Relaxed structures: Sc2In3AlN6

A uniaxial stress strained Sc2In3AlN6 along [100]. Positive strain is tensile. Indices refer to the conventional cell of the ordered crystal (Pm). The atoms and the rest of the lattice relaxed, so that the only stress is the imposed one.

Sc2In3AlN6 (Pm), -2% uniaxial strain along [100], relaxed in r2SCAN (VASP):
{"group": "Pm", "cell": {"a": 5.409, "b": 3.229, "c": 7.874, "beta": 90.12}, "sites": [["Al", "1a", 0.6667, 0, 0.3324], ["In", "1a", 0.3322, 0, 0.6638], ["In", "1b", 0.5003, 0.5, 0.0081], ["In", "1b", 0.8306, 0.5, 0.6601], ["N", "1a", 0.3434, 0, 0.1808], ["N", "1a", 0.6673, 0, 0.8339], ["N", "1a", 0.987, 0, 0.4857], ["N", "1b", 0.1608, 0.5, 0.8388], ["N", "1b", 0.5138, 0.5, 0.4796], ["N", "1b", 0.8336, 0.5, 0.1775], ["Sc", "1a", 0.9966, 0, 0.0048], ["Sc", "1b", 0.1678, 0.5, 0.3343]]}

Sc2In3AlN6 (Pm), -2% uniaxial strain along [100], relaxed in PBEsol (VASP):
{"group": "Pm", "cell": {"a": 5.388, "b": 3.219, "c": 7.846, "beta": 90.0}, "sites": [["Al", "1a", 0.667, 0, 0.668], ["In", "1a", 0.3318, 0, 0.3359], ["In", "1b", 0.5001, 0.5, 0.9916], ["In", "1b", 0.8307, 0.5, 0.3402], ["N", "1a", 0.3413, 0, 0.8189], ["N", "1a", 0.6674, 0, 0.166], ["N", "1a", 0.9881, 0, 0.5148], ["N", "1b", 0.1597, 0.5, 0.1603], ["N", "1b", 0.5138, 0.5, 0.5212], ["N", "1b", 0.8352, 0.5, 0.8227], ["Sc", "1a", 0.9969, 0, 0.9949], ["Sc", "1b", 0.168, 0.5, 0.6654]]}

Sc2In3AlN6 (Pm), -1% uniaxial strain along [100], relaxed in r2SCAN (VASP):
{"group": "Pm", "cell": {"a": 5.464, "b": 3.219, "c": 7.86, "beta": 90.06}, "sites": [["Al", "1a", 0.6673, 0, 0.6679], ["In", "1a", 0.3329, 0, 0.336], ["In", "1b", 0.4998, 0.5, 0.9916], ["In", "1b", 0.8309, 0.5, 0.3402], ["N", "1a", 0.3424, 0, 0.8196], ["N", "1a", 0.667, 0, 0.1659], ["N", "1a", 0.988, 0, 0.5139], ["N", "1b", 0.1605, 0.5, 0.1613], ["N", "1b", 0.5144, 0.5, 0.5206], ["N", "1b", 0.8328, 0.5, 0.8219], ["Sc", "1a", 0.9956, 0, 0.9956], ["Sc", "1b", 0.1683, 0.5, 0.6656]]}

Sc2In3AlN6 (Pm), -1% uniaxial strain along [100], relaxed in PBEsol (VASP):
{"group": "Pm", "cell": {"a": 5.443, "b": 3.208, "c": 7.83, "beta": 90.17}, "sites": [["Al", "1a", 0.6678, 0, 0.6682], ["In", "1a", 0.3325, 0, 0.3357], ["In", "1b", 0.4995, 0.5, 0.9914], ["In", "1b", 0.8309, 0.5, 0.3404], ["N", "1a", 0.3403, 0, 0.8193], ["N", "1a", 0.667, 0, 0.1658], ["N", "1a", 0.9892, 0, 0.5145], ["N", "1b", 0.1594, 0.5, 0.1604], ["N", "1b", 0.5146, 0.5, 0.5215], ["N", "1b", 0.8344, 0.5, 0.8222], ["Sc", "1a", 0.9959, 0, 0.9953], ["Sc", "1b", 0.1686, 0.5, 0.6654]]}

Sc2In3AlN6 (Pm), +1% uniaxial strain along [100], relaxed in r2SCAN (VASP):
{"group": "Pm", "cell": {"a": 5.575, "b": 3.198, "c": 7.833, "beta": 90.54}, "sites": [["Al", "1a", 0.6696, 0, 0.668], ["In", "1a", 0.3343, 0, 0.3354], ["In", "1b", 0.4988, 0.5, 0.9912], ["In", "1b", 0.8315, 0.5, 0.3406], ["N", "1a", 0.3393, 0, 0.8209], ["N", "1a", 0.6663, 0, 0.1655], ["N", "1a", 0.9903, 0, 0.5132], ["N", "1b", 0.1597, 0.5, 0.1615], ["N", "1b", 0.5161, 0.5, 0.5212], ["N", "1b", 0.8308, 0.5, 0.8207], ["Sc", "1a", 0.9937, 0, 0.9963], ["Sc", "1b", 0.1696, 0.5, 0.6656]]}

Sc2In3AlN6 (Pm), +1% uniaxial strain along [100], relaxed in PBEsol (VASP):
{"group": "Pm", "cell": {"a": 5.553, "b": 3.189, "c": 7.8, "beta": 90.6}, "sites": [["Al", "1a", 0.6702, 0, 0.6683], ["In", "1a", 0.3338, 0, 0.3351], ["In", "1b", 0.4985, 0.5, 0.9909], ["In", "1b", 0.8314, 0.5, 0.3408], ["N", "1a", 0.3373, 0, 0.8205], ["N", "1a", 0.666, 0, 0.1654], ["N", "1a", 0.9914, 0, 0.5138], ["N", "1b", 0.1585, 0.5, 0.1607], ["N", "1b", 0.5163, 0.5, 0.522], ["N", "1b", 0.8327, 0.5, 0.8211], ["Sc", "1a", 0.9939, 0, 0.996], ["Sc", "1b", 0.17, 0.5, 0.6654]]}

Sc2In3AlN6 (Pm), +2% uniaxial strain along [100], relaxed in r2SCAN (VASP):
{"group": "Pm", "cell": {"a": 5.63, "b": 3.188, "c": 7.822, "beta": 90.88}, "sites": [["Al", "1a", 0.6739, 0, 0.667], ["In", "1a", 0.3351, 0, 0.3351], ["In", "1b", 0.4985, 0.5, 0.9908], ["In", "1b", 0.8318, 0.5, 0.3404], ["N", "1a", 0.3351, 0, 0.8226], ["N", "1a", 0.6655, 0, 0.1653], ["N", "1a", 0.9905, 0, 0.5133], ["N", "1b", 0.1589, 0.5, 0.162], ["N", "1b", 0.5169, 0.5, 0.5215], ["N", "1b", 0.8294, 0.5, 0.8199], ["Sc", "1a", 0.9933, 0, 0.9964], ["Sc", "1b", 0.1712, 0.5, 0.6658]]}

Sc2In3AlN6 (Pm), +2% uniaxial strain along [100], relaxed in PBEsol (VASP):
{"group": "Pm", "cell": {"a": 5.608, "b": 3.179, "c": 7.787, "beta": 90.89}, "sites": [["Al", "1a", 0.6728, 0, 0.6679], ["In", "1a", 0.3345, 0, 0.3348], ["In", "1b", 0.4981, 0.5, 0.9905], ["In", "1b", 0.8317, 0.5, 0.3408], ["N", "1a", 0.3346, 0, 0.8216], ["N", "1a", 0.6654, 0, 0.1652], ["N", "1a", 0.9921, 0, 0.5137], ["N", "1b", 0.1579, 0.5, 0.161], ["N", "1b", 0.5171, 0.5, 0.5223], ["N", "1b", 0.8316, 0.5, 0.8205], ["Sc", "1a", 0.9932, 0, 0.9962], ["Sc", "1b", 0.1711, 0.5, 0.6654]]}

Sc2In3AlN6 (Pm), +2% uniaxial strain along [100], other dimensions held, relaxed in r2SCAN (VASP):
{"group": "Pm", "cell": {"a": 5.63, "b": 3.208, "c": 7.849, "beta": 90.3}, "sites": [["Al", "1a", 0.6698, 0, 0.6679], ["In", "1a", 0.3345, 0, 0.3348], ["In", "1b", 0.4984, 0.5, 0.9908], ["In", "1b", 0.8316, 0.5, 0.3409], ["N", "1a", 0.3385, 0, 0.8211], ["N", "1a", 0.6657, 0, 0.1656], ["N", "1a", 0.9918, 0, 0.5128], ["N", "1b", 0.1591, 0.5, 0.1614], ["N", "1b", 0.5174, 0.5, 0.5214], ["N", "1b", 0.8305, 0.5, 0.8208], ["Sc", "1a", 0.9926, 0, 0.9968], ["Sc", "1b", 0.17, 0.5, 0.6656]]}

Sc2In3AlN6 (Pm), +2% uniaxial strain along [100], other dimensions held, relaxed in PBEsol (VASP):
{"group": "Pm", "cell": {"a": 5.608, "b": 3.198, "c": 7.814, "beta": 90.37}, "sites": [["Al", "1a", 0.6706, 0, 0.6682], ["In", "1a", 0.3339, 0, 0.3345], ["In", "1b", 0.4981, 0.5, 0.9905], ["In", "1b", 0.8315, 0.5, 0.3411], ["N", "1a", 0.3363, 0, 0.8209], ["N", "1a", 0.6653, 0, 0.1654], ["N", "1a", 0.993, 0, 0.5135], ["N", "1b", 0.1578, 0.5, 0.1606], ["N", "1b", 0.5176, 0.5, 0.5224], ["N", "1b", 0.8324, 0.5, 0.8211], ["Sc", "1a", 0.9929, 0, 0.9965], ["Sc", "1b", 0.1706, 0.5, 0.6654]]}
